Tetragonal ScYN2 from first principles

ScYN2 was built from ScAlN2 (P4mm; itself made from ScN by substitution) by replacing Al by Y.

How was it computed?
The geometry is from HSE06 (our DFT code, 420 eV cutoff) under symmetry constraints. Values from r2SCAN (our DFT code) and the machine-learned potential PET-OMat-S follow a separate relaxation.

Computing times, on virtual CPUs of a shared AMD EPYC server
Method | k-points | One run
HSE06 (our DFT code) | 8×8×2 | 79 s on 2 CPUs
r2SCAN (our DFT code) | 8×8×2 | 42 s on 1 CPU
SCAN (VASP) | 8×8×2 | not given
M06-SX (VASP) | 4×4×1 | not given
PET-OMat-S | n/a | under 1 s on 1 CPU
One run is the wall time to compute the 12-atom cell from scratch, at fixed geometry with those k-points, plus any analysis of its bands, orbitals and charges, which differs between methods.

Where are the atoms?
The crystal is tetragonal (P4mm). Its primitive cell in extended XYZ format, in Å:
12
Lattice="3.3366 0 0 0 3.3366 0 0 0 14.0468" pbc="T T T"
N 0 0 2.382
N 1.668 1.668 4.768
N 0 0 6.897
N 1.668 1.668 9.224
N 0 0 11.805
N 1.668 1.668 0.043
Y 1.668 1.668 2.391
Y 0 0 9.251
Y 1.668 1.668 11.766
Sc 0 0 0.047
Sc 0 0 4.744
Sc 1.668 1.668 6.916

Y has 6 N at 2.32 to 2.55 Å; Sc has 6 N at 2.15 to 2.36 Å.

What does the calculation predict?
Property | HSE06 | r2SCAN | PET-OMat-S
Band gap (eV) | 1.00 | 0.44 | n/a
Formation energy (eV/atom) | −1.893 | −2.012 | −1.815
Volume per atom (Å³) | 13.03 | 13.13 | 13.23
Bulk modulus (GPa) | n/a | n/a | 166
Harmonic-mean hole mass (m_e) | n/a | 0.37 | n/a
Shear modulus (GPa) | n/a | n/a | 127

In HSE06 the gap is direct. Local-orbital LDA in the program CP2K disagrees on the band gap, giving 0.00 eV. PBEsol in our DFT code disagrees on the band gap, giving 0.00 eV. LMBJ in the program VASP has no result, as it failed a test of convergence.

What is known of its stability?
At 0 K, PBEsol in our DFT code finds no imaginary vibration at the zone centre.